Orthorhombic PdNi2CuIn2 from first principles

This crystal was modelled from PdNi2AgIn2 (Cmmm; itself made from NiIn by substitution) by replacing Ag by Cu.

Method
r2SCAN: meta-GGA DFT (VASP), gave the structure
PET-OMat-S: machine-learned potential, relaxed for itself

Computing times, on virtual CPUs of a shared Intel Xeon server
Method | k-points | One run
r2SCAN (VASP) | 8×8×9 | 3.4 min on 8 CPUs
MS0 (VASP) | 8×8×9 | 7.8 min on 4 CPUs
PET-OMat-S | n/a | under 1 s on 1 CPU
One run is the wall time to compute the 6-atom cell from scratch, at fixed geometry with those k-points, plus any analysis of its bands, orbitals and charges, which differs between methods.

The properties listed below are for a state with no moment on Ni. The density of states is a broadened average over interpolated bands, and can be 20% or more from the value at the Fermi level itself.

Structure
The crystal is orthorhombic (Cmmm). Its primitive cell in extended XYZ format, in Å:
6
Lattice="2.6002 -4.4498 0 2.6002 4.4498 0 0 0 4.4184" pbc="T T T"
Ni 1.3 2.225 0
Ni 1.3 -2.225 0
Pd 0 0 0
Cu 2.6 0 0
In 2.6 -2.848 2.209
In 2.6 2.848 2.209

Properties
Property | Method and value
Formation energy (eV/atom) | r2SCAN gives −0.030, PET-OMat-S gives −0.034
Volume per atom (Å³) | r2SCAN gives 17.04, PET-OMat-S gives 17.50
Bulk modulus (GPa) | PET-OMat-S gives 104
Density of states at E_F (states/eV per atom) | r2SCAN gives 0.65

It has no band gap in r2SCAN.

Stability
At 0 K, PET-OMat-S finds no imaginary vibration in a supercell of 48 atoms.